Crystal record: BaZn2Si (R-3m)

BaZn2Si was modelled from BaCu2Si (R-3m) by replacing Cu by Zn.

Method
We optimised the atoms and lattice with plane-wave r2SCAN, keeping the symmetry. For comparison we relaxed it with the hybrid HSE06.

Computing times, on virtual CPUs of a shared AMD EPYC server
Method | k-points | One run
r2SCAN | 10×10×10 | 49 s on 1 CPU
r2SCAN+rVV10 | 10×10×10 | 30 s on 1 CPU
HSE06 | 8×8×8 | 46 s on 4 CPUs
One run is the wall time to compute the 4-atom cell from scratch, at fixed geometry with those k-points, plus any analysis of its bands, orbitals and charges, which differs between methods.

The plasma energy is the unscreened one, from the bands' slopes on the Fermi surface, which was sampled on a fine grid of its own, and not on the k-mesh. It is not the plasmon's energy, which is shifted by transitions between bands. Among metals that have been measured, Drude fits to optical data mostly come within 10% of such values for simple and noble metals. They are up to about 40% lower for transition metals and their compounds, and lower still for strongly correlated ones. The mean over directions is a root mean square. The product ρλ of resistivity and mean free path follows from the Fermi surface alone, which was sampled on a fine grid of its own, and not on the k-mesh. It assumes one mean free path λ for all electrons, and gives neither ρ nor λ by itself. The smaller it is, the less resistivity a thin film's or wire's surfaces add. As a guide to real films it is rough: among metals that have been measured, fits to resistivity against thickness match it for some, and are larger for most, at times tenfold. The mean over directions is a harmonic one. HSE06 tends to make a metal's bands too wide and its moments too large, so a GGA is often nearer to measurement.

Structure
The crystal is trigonal (R-3m). Its primitive cell in extended XYZ format, in Å:
4
Lattice="2.1354 3.6985 0 -2.1354 3.6985 0 0 -2.4657 5.9588" pbc="T T T"
Si 0 2.466 2.979
Zn 0 0 3.664
Zn 0 4.931 2.294
Ba 0 0 0

Properties
Property | r2SCAN | HSE06
Formation energy (eV/atom) | −0.184 | −0.132
Volume per atom (Å³) | 23.53 | 24.05
Drude plasma energy (mean over directions), in eV | 4.77 | n/a
Resistivity times mean free path, ρλ (mean over directions), in 10⁻¹⁶ Ω m² | 13.6 | n/a

It has no band gap in r2SCAN. It has none in HSE06 either.

Stability
At 0 K, PBEsol in a DFT program finds an imaginary vibration in a supercell of 256 atoms, which may only come from too few k-points.